Relaxed structures: Ti3TaRu2

Films of Ti3TaRu2 with (110) faces were cut to different thicknesses. Each has the bulk's composition, and bare surfaces. Indices refer to the conventional cell of the ordered crystal (P4/mmm). The in-plane lattice was held at the bulk's, and all atoms relaxed.

The (110) surface of Ti3TaRu2 (P4/mmm), 4.3 Å film, relaxed in r2SCAN:
12
Lattice="9.7916 0 0 0 4.3462 0 0 0 15.1613" pbc="T T F"
Ti 0 2.173 6.495
Ti 2.93 2.173 6.506
Ti 6.862 2.173 6.506
Ru 1.542 0 6.635
Ru 8.25 0 6.635
Ta 4.896 0 6.767
Ta 4.896 2.173 8.395
Ru 1.542 2.173 8.527
Ru 8.25 2.173 8.527
Ti 0 0 8.666
Ti 2.93 0 8.655
Ti 6.862 0 8.655

The (110) surface of Ti3TaRu2 (P4/mmm), 4.3 Å film, relaxed in PBEsol:
12
Lattice="9.6621 0 0 0 4.3225 0 0 0 15.1613" pbc="T T F"
Ti 0 2.161 6.502
Ti 2.917 2.161 6.493
Ti 6.745 2.161 6.493
Ru 1.533 0 6.645
Ru 8.129 0 6.645
Ta 4.831 0 6.77
Ta 4.831 2.161 8.391
Ru 1.533 2.161 8.516
Ru 8.129 2.161 8.516
Ti 0 0 8.66
Ti 2.917 0 8.668
Ti 6.745 0 8.668

The (110) surface of Ti3TaRu2 (P4/mmm), 4.3 Å film, relaxed in r2SCAN+SOC:
12
Lattice="9.7918 0 0 0 4.3448 0 0 0 15.1613" pbc="T T F"
Ti 0 2.172 6.495
Ti 2.934 2.172 6.505
Ti 6.858 2.172 6.505
Ru 1.543 0 6.634
Ru 8.248 0 6.634
Ta 4.896 0 6.764
Ta 4.896 2.172 8.398
Ru 1.543 2.172 8.527
Ru 8.248 2.172 8.527
Ti 0 0 8.667
Ti 2.934 0 8.656
Ti 6.858 0 8.656

The (110) surface of Ti3TaRu2 (P4/mmm), 6.5 Å film, relaxed in r2SCAN:
18
Lattice="9.7916 0 0 0 4.3462 0 0 0 17.3226" pbc="T T F"
Ti 0 2.173 6.436
Ti 2.968 2.173 6.517
Ti 6.824 2.173 6.517
Ru 1.541 0 6.602
Ru 8.25 0 6.602
Ta 4.896 0 6.803
Ti 0 0 8.661
Ti 2.916 0 8.661
Ti 6.876 0 8.661
Ru 1.498 2.173 8.661
Ta 4.896 2.173 8.661
Ru 8.293 2.173 8.661
Ta 4.896 0 10.519
Ru 1.541 0 10.72
Ru 8.25 0 10.72
Ti 2.968 2.173 10.806
Ti 6.824 2.173 10.806
Ti 0 2.173 10.887

The (110) surface of Ti3TaRu2 (P4/mmm), 6.5 Å film, relaxed in PBEsol:
18
Lattice="9.6621 0 0 0 4.3225 0 0 0 17.3226" pbc="T T F"
Ti 0 2.161 6.446
Ti 2.949 2.161 6.517
Ti 6.713 2.161 6.517
Ru 1.527 0 6.613
Ru 8.135 0 6.613
Ta 4.831 0 6.8
Ti 0 0 8.661
Ti 2.891 0 8.661
Ti 6.771 0 8.661
Ru 1.488 2.161 8.661
Ta 4.831 2.161 8.661
Ru 8.174 2.161 8.661
Ta 4.831 0 10.523
Ru 1.527 0 10.71
Ru 8.135 0 10.71
Ti 2.949 2.161 10.805
Ti 6.713 2.161 10.805
Ti 0 2.161 10.877

The (110) surface of Ti3TaRu2 (P4/mmm), 6.5 Å film, relaxed in r2SCAN+SOC:
18
Lattice="9.7918 0 0 0 4.3448 0 0 0 17.3226" pbc="T T F"
Ti 0 2.172 6.439
Ti 2.973 2.172 6.516
Ti 6.818 2.172 6.516
Ru 1.542 0 6.602
Ru 8.25 0 6.602
Ta 4.896 0 6.801
Ti 0 0 8.661
Ti 2.918 0 8.661
Ti 6.874 0 8.661
Ru 1.499 2.172 8.661
Ta 4.896 2.172 8.661
Ru 8.292 2.172 8.661
Ta 4.896 0 10.522
Ru 1.542 0 10.721
Ru 8.25 0 10.721
Ti 2.973 2.172 10.807
Ti 6.818 2.172 10.807
Ti 0 2.172 10.884

The (110) surface of Ti3TaRu2 (P4/mmm), 8.6 Å film, relaxed in r2SCAN:
24
Lattice="9.7916 0 0 0 4.3462 0 0 0 19.4839" pbc="T T F"
Ti 0 2.173 6.457
Ti 2.935 2.173 6.497
Ti 6.856 2.173 6.497
Ru 1.557 0 6.634
Ru 8.235 0 6.634
Ta 4.896 0 6.671
Ti 0 0 8.641
Ta 4.896 2.173 8.551
Ti 3.069 0 8.655
Ti 6.722 0 8.655
Ru 1.541 2.173 8.654
Ru 8.25 2.173 8.654
Ru 1.541 0 10.83
Ru 8.25 0 10.83
Ti 0 2.173 10.843
Ti 3.069 2.173 10.829
Ti 6.722 2.173 10.829
Ta 4.896 0 10.933
Ru 1.557 2.173 12.85
Ta 4.896 2.173 12.813
Ru 8.235 2.173 12.85
Ti 0 0 13.027
Ti 2.935 0 12.987
Ti 6.856 0 12.987

The (110) surface of Ti3TaRu2 (P4/mmm), 8.6 Å film, relaxed in PBEsol:
24
Lattice="9.6621 0 0 0 4.3225 0 0 0 19.4839" pbc="T T F"
Ti 0 2.161 6.48
Ti 2.923 2.161 6.505
Ti 6.739 2.161 6.505
Ru 1.544 0 6.654
Ta 4.831 0 6.678
Ru 8.118 0 6.654
Ta 4.831 2.161 8.55
Ti 0 0 8.65
Ti 3.042 0 8.665
Ti 6.62 0 8.665
Ru 1.531 2.161 8.659
Ru 8.131 2.161 8.659
Ru 1.531 0 10.825
Ru 8.131 0 10.825
Ti 0 2.161 10.834
Ti 3.042 2.161 10.819
Ti 6.62 2.161 10.819
Ta 4.831 0 10.934
Ru 1.544 2.161 12.83
Ta 4.831 2.161 12.806
Ru 8.118 2.161 12.83
Ti 0 0 13.004
Ti 2.923 0 12.979
Ti 6.739 0 12.979

The (110) surface of Ti3TaRu2 (P4/mmm), 8.6 Å film, relaxed in r2SCAN+SOC:
24
Lattice="9.7918 0 0 0 4.3448 0 0 0 19.4839" pbc="T T F"
Ti 0 2.172 6.46
Ti 2.941 2.172 6.494
Ti 6.85 2.172 6.494
Ru 1.559 0 6.632
Ru 8.232 0 6.632
Ta 4.896 0 6.67
Ti 0 0 8.64
Ta 4.896 2.172 8.554
Ti 3.068 0 8.655
Ti 6.723 0 8.655
Ru 1.542 2.172 8.654
Ru 8.25 2.172 8.654
Ru 1.542 0 10.83
Ru 8.25 0 10.83
Ti 0 2.172 10.844
Ti 3.068 2.172 10.829
Ti 6.723 2.172 10.829
Ta 4.896 0 10.93
Ta 4.896 2.172 12.813
Ru 1.559 2.172 12.852
Ru 8.232 2.172 12.852
Ti 0 0 13.024
Ti 2.941 0 12.99
Ti 6.85 0 12.99
